Relaxed structures: AlTaO4

Films of AlTaO4 with (001) faces were cut to different thicknesses. Each has the bulk's composition, and bare surfaces. Indices refer to the conventional cell of the ordered crystal (P2/c). The in-plane lattice was held at the bulk's, and all atoms relaxed.

The (001) surface of AlTaO4 (P2/c), 4.9 Å film, relaxed in PBE (VASP):
12
Lattice="5.5162 0 0 0 4.5621 0 0 0 17.2012" pbc="T T F"
O 0.335 4.415 6.563
O 3.197 0.052 6.669
Ta 1.764 3.634 7.403
Al 4.622 0.815 7.514
O 0.729 1.974 7.983
O 3.581 2.317 8.049
O 4.788 0.107 9.218
O 1.935 4.326 9.152
Al 0.895 1.266 9.688
Ta 3.752 3.009 9.798
O 2.319 2.029 10.532
O 5.182 2.228 10.638

The (001) surface of AlTaO4 (P2/c), 7.4 Å film, relaxed in PBE (VASP):
18
Lattice="5.5162 0 0 0 4.5621 0 0 0 19.6658" pbc="T T F"
O 0.451 4.448 6.547
O 3.284 0.063 6.661
Al 4.711 0.924 7.449
Ta 1.861 3.583 7.363
O 0.698 2.006 8.066
O 3.506 2.322 8.117
O 4.924 0.017 9.058
O 2.061 4.381 9.085
Al 0.837 1.015 9.833
Ta 3.768 3.296 9.833
O 4.924 2.014 10.608
O 2.061 2.212 10.581
O 3.506 4.271 11.549
O 0.698 0.025 11.6
Al 4.711 1.107 12.216
Ta 1.861 3.01 12.303
O 3.284 1.967 13.005
O 0.451 2.145 13.119

The (001) surface of AlTaO4 (P2/c), 9.9 Å film, relaxed in PBE (VASP):
24
Lattice="5.5162 0 0 0 4.5621 0 0 0 22.1303" pbc="T T F"
O 0.399 4.467 6.547
O 3.231 0.051 6.636
Ta 1.807 3.606 7.367
Al 4.642 0.892 7.46
O 0.62 2.027 8.095
O 3.443 2.305 8.101
O 4.843 0.014 9.069
O 2.009 4.403 9.065
Al 0.806 1.101 9.779
Ta 3.739 3.194 9.826
O 2.088 2.237 10.618
O 4.907 2.003 10.698
O 0.61 4.54 11.433
O 3.429 4.306 11.512
Ta 1.777 3.349 12.304
Al 4.71 0.88 12.351
O 0.674 1.967 13.061
O 3.507 2.14 13.066
O 2.073 4.238 14.029
O 4.896 4.516 14.035
Al 0.874 1.089 14.67
Ta 3.709 2.937 14.763
O 2.285 1.93 15.494
O 5.118 2.076 15.584
